MoCrC2Te2 (P2/m)

The starting structure is that of CrSb2 (Pnnm), with half of the Cr replaced by Mo and Sb replaced by equal parts of C and Te in one ordered arrangement.

The geometry is from PBEsol (420 eV cutoff) under symmetry constraints. Values from the machine-learned potential PET-OMat-S follow a separate relaxation.

Computing times, on virtual CPUs of a shared Intel Xeon (Granite Rapids) server
Method | k-points | One run
PBEsol | 7×12×7 | 2.8 min on 1 CPU
r2SCAN | 7×12×7 | 3.1 min on 1 CPU
PET-OMat-S | n/a | under 1 s on 1 CPU
One run is the wall time to compute the 6-atom cell from scratch, at fixed geometry with those k-points, plus any analysis of its bands, orbitals and charges, which differs between methods.

A machine-learned potential finds that this structure, once disturbed, distorts and gains at least 130 meV per atom. The properties listed below are for a state with no moment on Cr. The formation energy's elemental references include diamond-cubic C. The density of states is a broadened average over interpolated bands, and can be 20% or more from the value at the Fermi level itself.

The crystal is monoclinic (P2/m). Its primitive cell in JSON:
{"lattice_angstrom": [[5.3411, 0.0, -0.9569], [0.0, 3.1308, 0.0], [-1.0841, 0.0, 5.9961]], "species": ["C", "C", "Cr", "Mo", "Te", "Te"], "fractional": [[0.7207, 0.0, 0.7097], [0.2793, 0.0, 0.2903], [0.0, 0.0, 0.0], [0.5, 0.5, 0.5], [0.7505, 0.5, 0.187], [0.2495, 0.5, 0.813]]}

Formation energy (eV/atom): PBEsol gives 0.724, PET-OMat-S gives 0.740
Volume per atom (Å³): PBEsol gives 16.17, PET-OMat-S gives 16.69
Bulk modulus (GPa): PET-OMat-S gives 126
Density of states at E_F (states/eV per atom): PBEsol gives 0.45

It has no band gap in PBEsol, and the states at the Fermi level are mainly Cr d and Mo d.

At 0 K, PET-OMat-S finds it unstable, with imaginary vibration at the zone centre (down to 387i cm⁻¹). In PBEsol it is unstable against its elements.